Relaxed structures: Cs3Au2Br

Hydrostatic pressure was applied to Cs3Au2Br. The atoms and the lattice relaxed at each pressure.

Cs3Au2Br (Immm), relaxed in r2SCAN (our DFT code):
{"group": "Immm", "cell": {"a": 5.146, "b": 7.287, "c": 15.506}, "sites": [["Au", "4j", 0, 0.5, 0.3335], ["Br", "2d", 0, 0.5, 0], ["Cs", "2a", 0, 0, 0], ["Cs", "4i", 0, 0, 0.3339]]}

Cs3Au2Br (Immm), relaxed in vdW-DF3-opt2 (Quantum ESPRESSO):
{"group": "Immm", "cell": {"a": 5.072, "b": 7.183, "c": 15.288}, "sites": [["Au", "4j", 0, 0.5, 0.3337], ["Br", "2d", 0, 0.5, 0], ["Cs", "2a", 0, 0, 0], ["Cs", "4i", 0, 0, 0.3341]]}

Cs3Au2Br (Immm), relaxed in r2SCANh (our DFT code):
{"group": "Immm", "cell": {"a": 5.157, "b": 7.301, "c": 15.536}, "sites": [["Au", "4j", 0, 0.5, 0.3333], ["Br", "2d", 0, 0.5, 0], ["Cs", "2a", 0, 0, 0], ["Cs", "4i", 0, 0, 0.3346]]}

Cs3Au2Br (Immm), at 1 GPa, relaxed in r2SCAN (our DFT code):
{"group": "Immm", "cell": {"a": 4.998, "b": 7.099, "c": 15.147}, "sites": [["Au", "4j", 0, 0.5, 0.3339], ["Br", "2d", 0, 0.5, 0], ["Cs", "2a", 0, 0, 0], ["Cs", "4i", 0, 0, 0.3329]]}

Cs3Au2Br (Immm), at 1 GPa, relaxed in PBEsol (our DFT code):
{"group": "Immm", "cell": {"a": 4.902, "b": 6.962, "c": 14.854}, "sites": [["Au", "4j", 0, 0.5, 0.3345], ["Br", "2d", 0, 0.5, 0], ["Cs", "2a", 0, 0, 0], ["Cs", "4i", 0, 0, 0.3323]]}

Cs3Au2Br (Immm), at 1 GPa, relaxed in LDA (VASP):
{"group": "Immm", "cell": {"a": 4.785, "b": 6.814, "c": 14.576}, "sites": [["Au", "4j", 0, 0.5, 0.3354], ["Br", "2d", 0, 0.5, 0], ["Cs", "2a", 0, 0, 0], ["Cs", "4i", 0, 0, 0.331]]}

Cs3Au2Br (Immm), at 1 GPa, relaxed in vdW-DF3-opt2 (Quantum ESPRESSO):
{"group": "Immm", "cell": {"a": 4.932, "b": 7.008, "c": 14.962}, "sites": [["Au", "4j", 0, 0.5, 0.3341], ["Br", "2d", 0, 0.5, 0], ["Cs", "2a", 0, 0, 0], ["Cs", "4i", 0, 0, 0.3331]]}

Cs3Au2Br (Immm), at 1 GPa, relaxed in HSE06 (our DFT code):
{"group": "Immm", "cell": {"a": 5.071, "b": 7.186, "c": 15.317}, "sites": [["Au", "4j", 0, 0.5, 0.3331], ["Br", "2d", 0, 0.5, 0], ["Cs", "2a", 0, 0, 0], ["Cs", "4i", 0, 0, 0.3355]]}

Cs3Au2Br (Immm), at 1 GPa, relaxed in r2SCANh (our DFT code):
{"group": "Immm", "cell": {"a": 5.01, "b": 7.11, "c": 15.161}, "sites": [["Au", "4j", 0, 0.5, 0.3337], ["Br", "2d", 0, 0.5, 0], ["Cs", "2a", 0, 0, 0], ["Cs", "4i", 0, 0, 0.3336]]}

Cs3Au2Br (Immm), at 2 GPa, relaxed in r2SCAN (our DFT code):
{"group": "Immm", "cell": {"a": 4.847, "b": 6.965, "c": 15.024}, "sites": [["Au", "4j", 0, 0.5, 0.3343], ["Br", "2d", 0, 0.5, 0], ["Cs", "2a", 0, 0, 0], ["Cs", "4i", 0, 0, 0.3322]]}

Cs3Au2Br (Immm), at 2 GPa, relaxed in PBEsol (our DFT code):
{"group": "Immm", "cell": {"a": 4.752, "b": 6.832, "c": 14.748}, "sites": [["Au", "4j", 0, 0.5, 0.335], ["Br", "2d", 0, 0.5, 0], ["Cs", "2a", 0, 0, 0], ["Cs", "4i", 0, 0, 0.3315]]}

Cs3Au2Br (Immm), at 2 GPa, relaxed in vdW-DF3-opt2 (Quantum ESPRESSO):
{"group": "Immm", "cell": {"a": 4.753, "b": 6.881, "c": 14.953}, "sites": [["Au", "4j", 0, 0.5, 0.3345], ["Br", "2d", 0, 0.5, 0], ["Cs", "2a", 0, 0, 0], ["Cs", "4i", 0, 0, 0.3323]]}

Cs3Au2Br (Immm), at 2 GPa, relaxed in HSE06 (our DFT code):
{"group": "Immm", "cell": {"a": 4.942, "b": 7.03, "c": 15.035}, "sites": [["Au", "4j", 0, 0.5, 0.3334], ["Br", "2d", 0, 0.5, 0], ["Cs", "2a", 0, 0, 0], ["Cs", "4i", 0, 0, 0.3345]]}

Cs3Au2Br (Immm), at 2 GPa, relaxed in r2SCANh (our DFT code):
{"group": "Immm", "cell": {"a": 4.853, "b": 6.973, "c": 15.044}, "sites": [["Au", "4j", 0, 0.5, 0.334], ["Br", "2d", 0, 0.5, 0], ["Cs", "2a", 0, 0, 0], ["Cs", "4i", 0, 0, 0.3328]]}

Cs3Au2Br (Immm), at 3 GPa, relaxed in r2SCAN (our DFT code):
{"group": "Immm", "cell": {"a": 4.136, "b": 6.828, "c": 16.534}, "sites": [["Au", "4j", 0, 0.5, 0.3341], ["Br", "2d", 0, 0.5, 0], ["Cs", "2a", 0, 0, 0], ["Cs", "4i", 0, 0, 0.3327]]}

Cs3Au2Br (Immm), at 3 GPa, relaxed in PBEsol (our DFT code):
{"group": "Immm", "cell": {"a": 3.971, "b": 6.695, "c": 16.436}, "sites": [["Au", "4j", 0, 0.5, 0.3346], ["Br", "2d", 0, 0.5, 0], ["Cs", "2a", 0, 0, 0], ["Cs", "4i", 0, 0, 0.3326]]}

Cs3Au2Br (Immm), at 3 GPa, relaxed in LDA (VASP) (doubtful: it relaxed to a cell whose proportions differ from the given one's by over 8%):
{"group": "Immm", "cell": {"a": 3.732, "b": 6.581, "c": 16.652}, "sites": [["Au", "4j", 0, 0.5, 0.3349], ["Br", "2d", 0, 0.5, 0], ["Cs", "2a", 0, 0, 0], ["Cs", "4i", 0, 0, 0.3325]]}

Cs3Au2Br (Immm), at 3 GPa, relaxed in vdW-DF3-opt2 (Quantum ESPRESSO):
{"group": "Immm", "cell": {"a": 3.976, "b": 6.735, "c": 16.645}, "sites": [["Au", "4j", 0, 0.5, 0.3343], ["Br", "2d", 0, 0.5, 0], ["Cs", "2a", 0, 0, 0], ["Cs", "4i", 0, 0, 0.333]]}

Cs3Au2Br (Immm), at 3 GPa, relaxed in r2SCANh (our DFT code):
{"group": "Immm", "cell": {"a": 4.196, "b": 6.841, "c": 16.413}, "sites": [["Au", "4j", 0, 0.5, 0.3339], ["Br", "2d", 0, 0.5, 0], ["Cs", "2a", 0, 0, 0], ["Cs", "4i", 0, 0, 0.333]]}

Cs3Au2Br (Immm), at 4 GPa, relaxed in r2SCAN (our DFT code):
{"group": "Immm", "cell": {"a": 3.897, "b": 6.73, "c": 16.835}, "sites": [["Au", "4j", 0, 0.5, 0.3341], ["Br", "2d", 0, 0.5, 0], ["Cs", "2a", 0, 0, 0], ["Cs", "4i", 0, 0, 0.3328]]}

Cs3Au2Br (Immm), at 4 GPa, relaxed in PBEsol (our DFT code):
{"group": "Immm", "cell": {"a": 3.738, "b": 6.599, "c": 16.733}, "sites": [["Au", "4j", 0, 0.5, 0.3345], ["Br", "2d", 0, 0.5, 0], ["Cs", "2a", 0, 0, 0], ["Cs", "4i", 0, 0, 0.3329]]}

Cs3Au2Br (Immm), at 4 GPa, relaxed in LDA (VASP):
{"group": "Immm", "cell": {"a": 3.605, "b": 6.508, "c": 16.75}, "sites": [["Au", "4j", 0, 0.5, 0.3348], ["Br", "2d", 0, 0.5, 0], ["Cs", "2a", 0, 0, 0], ["Cs", "4i", 0, 0, 0.3327]]}

Cs3Au2Br (Immm), at 4 GPa, relaxed in vdW-DF3-opt2 (Quantum ESPRESSO):
{"group": "Immm", "cell": {"a": 3.785, "b": 6.642, "c": 16.843}, "sites": [["Au", "4j", 0, 0.5, 0.3343], ["Br", "2d", 0, 0.5, 0], ["Cs", "2a", 0, 0, 0], ["Cs", "4i", 0, 0, 0.3331]]}

Cs3Au2Br (Immm), at 4 GPa, relaxed in HSE06 (our DFT code):
{"group": "Immm", "cell": {"a": 4.092, "b": 6.783, "c": 16.499}, "sites": [["Au", "4j", 0, 0.5, 0.3337], ["Br", "2d", 0, 0.5, 0], ["Cs", "2a", 0, 0, 0], ["Cs", "4i", 0, 0, 0.334]]}

Cs3Au2Br (Immm), at 4 GPa, relaxed in r2SCANh (our DFT code):
{"group": "Immm", "cell": {"a": 3.944, "b": 6.741, "c": 16.744}, "sites": [["Au", "4j", 0, 0.5, 0.334], ["Br", "2d", 0, 0.5, 0], ["Cs", "2a", 0, 0, 0], ["Cs", "4i", 0, 0, 0.333]]}
